Relaxed structures: YSc2InN4

Biaxial strain was applied to YSc2InN4 in the (110) plane. Positive strain is tensile. The atoms and the rest of the lattice relaxed, so that the only stress is the imposed one.

YSc2InN4 (I-4m2), -1.2% biaxial strain in the (110) plane, relaxed in PBE (VASP):
{"group": "F222", "cell": {"a": 6.537, "b": 6.662, "c": 9.225}, "sites": [["In", "4d", 0.25, 0.25, 0.75], ["N", "8g", 0, 0, 0.2586], ["N", "8h", 0.25, 0.25, 0.0114], ["Sc", "4b", 0, 0, 0.5], ["Sc", "4c", 0.25, 0.25, 0.25], ["Y", "4a", 0, 0, 0]]}

YSc2InN4 (I-4m2), +1.2% biaxial strain in the (110) plane, relaxed in PBE (VASP):
{"group": "F222", "cell": {"a": 6.575, "b": 6.696, "c": 9.449}, "sites": [["In", "4c", 0.25, 0.25, 0.25], ["N", "8g", 0, 0, 0.2586], ["N", "8h", 0.25, 0.25, 0.5128], ["Sc", "4b", 0, 0, 0.5], ["Sc", "4d", 0.25, 0.25, 0.75], ["Y", "4a", 0, 0, 0]]}

YSc2InN4 (I-4m2), +2.4% biaxial strain in the (110) plane, relaxed in PBE (VASP):
{"group": "F222", "cell": {"a": 6.538, "b": 6.776, "c": 9.561}, "sites": [["In", "4c", 0.25, 0.25, 0.25], ["N", "8g", 0, 0, 0.2586], ["N", "8h", 0.25, 0.25, 0.5136], ["Sc", "4b", 0, 0, 0.5], ["Sc", "4d", 0.25, 0.25, 0.75], ["Y", "4a", 0, 0, 0]]}

YSc2InN4 (I-4m2), +2.4% biaxial strain in the (110) plane, other dimensions held, relaxed in PBE (VASP):
{"group": "F222", "cell": {"a": 6.617, "b": 6.776, "c": 9.561}, "sites": [["In", "4c", 0.25, 0.25, 0.25], ["N", "8g", 0, 0, 0.2586], ["N", "8h", 0.25, 0.25, 0.5134], ["Sc", "4b", 0, 0, 0.5], ["Sc", "4d", 0.25, 0.25, 0.75], ["Y", "4a", 0, 0, 0]]}
